Relaxed structures: V5S8

The amount of P in V5S8 was varied, by putting it in place of one V atom (site 1 of 3) in cells of 52 and 13 atoms. In each cell the atoms and the lattice relaxed.

V5S8 (C2/m), spin-polarized, relaxed in r2SCAN (GPAW) (doubtful):
{"group": "C2/m", "cell": {"a": 11.286, "b": 6.936, "c": 8.02, "beta": 133.18}, "sites": [["S", "4i", 0.0082, 0, 0.314], ["S", "4i", 0.0616, 0.5, 0.3457], ["S", "8j", 0.2111, 0.2437, 0.1673], ["V", "2a", 0, 0, 0], ["V", "4h", 0, 0.281, 0.5], ["V", "4i", 0.2138, 0.5, 0.9581]]}

P substituting for V (site 1 of 3) in V5S8 (C2/m), 5% P, spin-polarized, relaxed in r2SCAN (our DFT code):
{"group": "C2/m", "cell": {"a": 16.109, "b": 13.74, "c": 11.372, "beta": 133.21}, "sites": [["P", "2a", 0, 0, 0], ["S", "4i", 0.155, 0, 0.0021], ["S", "4i", 0.1611, 0.5, 0.0149], ["S", "4i", 0.1707, 0.5, 0.5512], ["S", "4i", 0.1725, 0, 0.5644], ["S", "8j", 0.0819, 0.122, 0.2151], ["S", "8j", 0.0839, 0.1307, 0.7093], ["S", "8j", 0.0855, 0.3788, 0.2112], ["S", "8j", 0.0879, 0.375, 0.7136], ["S", "8j", 0.156, 0.2526, 0.5077], ["S", "8j", 0.1701, 0.25, 0.0563], ["V", "2b", 0, 0.5, 0], ["V", "4h", 0, 0.2525, 0.5], ["V", "4i", 0.0109, 0.5, 0.2692], ["V", "4i", 0.0198, 0, 0.2928], ["V", "8j", 0.02, 0.2566, 0.7809], ["V", "8j", 0.2462, 0.1099, 0.4983], ["V", "8j", 0.2473, 0.1409, 0.9948]]}

P substituting for V (site 1 of 3) in V5S8 (C2/m), 5% P, spin-polarized, relaxed in PBEsol (our DFT code):
{"group": "C2/m", "cell": {"a": 15.497, "b": 13.025, "c": 11.118, "beta": 133.51}, "sites": [["P", "2a", 0, 0, 0], ["S", "4i", 0.0997, 0.5, 0.4279], ["S", "4i", 0.1087, 0, 0.4466], ["S", "4i", 0.1442, 0.5, 0.9808], ["S", "4i", 0.1546, 0, 0.9997], ["S", "8j", 0.1056, 0.2495, 0.941], ["S", "8j", 0.1192, 0.3729, 0.7079], ["S", "8j", 0.1212, 0.123, 0.712], ["S", "8j", 0.1214, 0.3739, 0.2069], ["S", "8j", 0.1316, 0.1223, 0.2184], ["S", "8j", 0.1464, 0.249, 0.4856], ["V", "2b", 0, 0.5, 0], ["V", "4h", 0, 0.2468, 0.5], ["V", "4i", 0.231, 0.5, 0.7054], ["V", "4i", 0.2463, 0, 0.7283], ["V", "8j", 0.2462, 0.2529, 0.2224], ["V", "8j", 0.247, 0.3984, 0.4932], ["V", "8j", 0.2493, 0.3515, 0]]}

P substituting for V (site 1 of 3) in V5S8 (C2/m), 20% P, spin-polarized, relaxed in r2SCAN (our DFT code) (doubtful):
{"group": "C2/m", "cell": {"a": 11.541, "b": 6.912, "c": 8.063, "beta": 133.5}, "sites": [["P", "2d", 0, 0.5, 0.5], ["S", "4i", 0.0005, 0.5, 0.8118], ["S", "4i", 0.0604, 0, 0.8449], ["S", "8j", 0.2141, 0.2597, 0.6683], ["V", "4g", 0, 0.2172, 0], ["V", "4i", 0.2096, 0, 0.4569]]}

P substituting for V (site 1 of 3) in V5S8 (C2/m), 20% P, spin-polarized, relaxed in PBEsol (our DFT code):
{"group": "C2/m", "cell": {"a": 11.148, "b": 6.505, "c": 7.778, "beta": 132.1}, "sites": [["P", "2a", 0, 0, 0], ["S", "4i", 0.0019, 0, 0.3143], ["S", "4i", 0.0616, 0.5, 0.7933], ["S", "8j", 0.2162, 0.2436, 0.2551], ["V", "4h", 0, 0.3029, 0.5], ["V", "4i", 0.2086, 0.5, 0.4709]]}
